Orthorhombic VWPd2 from first principles

This crystal was modelled from VWIr2 (Cmmm) by replacing Ir by Pd.

We optimised the atoms and lattice with plane-wave r2SCAN in our DFT code, keeping the symmetry. For comparison we relaxed it with the hybrid HSE06 (our DFT code).

Computing times, on virtual CPUs of a shared AMD EPYC server
Method | k-points | One run
r2SCAN (our DFT code) | 8×8×13 | 40 s on 1 CPU
TPSS (VASP) | 8×8×13 | not given
rMS-RPBEl (VASP) | 8×8×13 | not given
HSE06 (our DFT code) | 7×7×11 | 33 s on 4 CPUs
HISS+SOC (our DFT code) | 7×7×11 | 2.4 min on 12 CPUs
One run is the wall time to compute the 4-atom cell from scratch, at fixed geometry with those k-points, plus any analysis of its bands, orbitals and charges, which differs between methods.

The plasma energy is the unscreened one, from the bands' slopes on the Fermi surface, which was sampled on a fine grid of its own, and not on the k-mesh. It is not the plasmon's energy, which is shifted by transitions between bands. Among metals that have been measured, Drude fits to optical data mostly come within 10% of such values for simple and noble metals. They are up to about 40% lower for transition metals and their compounds, and lower still for strongly correlated ones. The mean over directions is a root mean square. Spin-orbit coupling can matter with W: in tests on metals with 5d elements, it lowered the plasma energy by 5% typically and 17% at most. The resistivity is only the part that phonons cause in a perfect, ordered crystal, by the Boltzmann equation with harmonic phonons and no thermal expansion. In tests, half of 74 compounds measured 1.1 to 2 times r2SCAN's value, or 1.2 to 2.1 times PBEsol's, in part from their defects. A quarter measured more, carbides often several times as much, and a few about a third less than was computed. Spin-orbit coupling is left out, and can matter with W: in tests with Ta, W, Re, Ir and Pt, leaving it out put the resistivity 4 to 36% low. The mean over directions is the inverse of the mean conductivity, and is near a polycrystal's value. HSE06 tends to make a metal's bands too wide and its moments too large, so a GGA is often nearer to measurement.

The crystal is orthorhombic, Cmmm (No. 65), with a = 5.362 Å, b = 8.055 Å, c = 2.690 Å. Its sites are V 2a (0, 0, 0); W 2b (0, 1/2, 0); Pd 4f (1/4, 1/4, 1/2).

Formation energy (eV/atom): r2SCAN gives −0.024, HSE06 gives −0.067
Volume per atom (Å³): r2SCAN gives 14.52, HSE06 gives 14.40
Resistivity from phonons at 300 K (mean over directions), in μΩ cm: r2SCAN gives 20.2
Drude plasma energy (mean over directions), in eV: r2SCAN gives 5.54

It has no band gap in r2SCAN, and the states at the Fermi level are mainly V d, W d and Pd d. It has none in HSE06 or HISS+SOC either.

At 0 K, r2SCAN finds no imaginary vibration in a supercell of 180 atoms, though the machine-learned potential SevenNet-0 finds it unstable, with imaginary vibration at the zone centre (down to 119i cm⁻¹).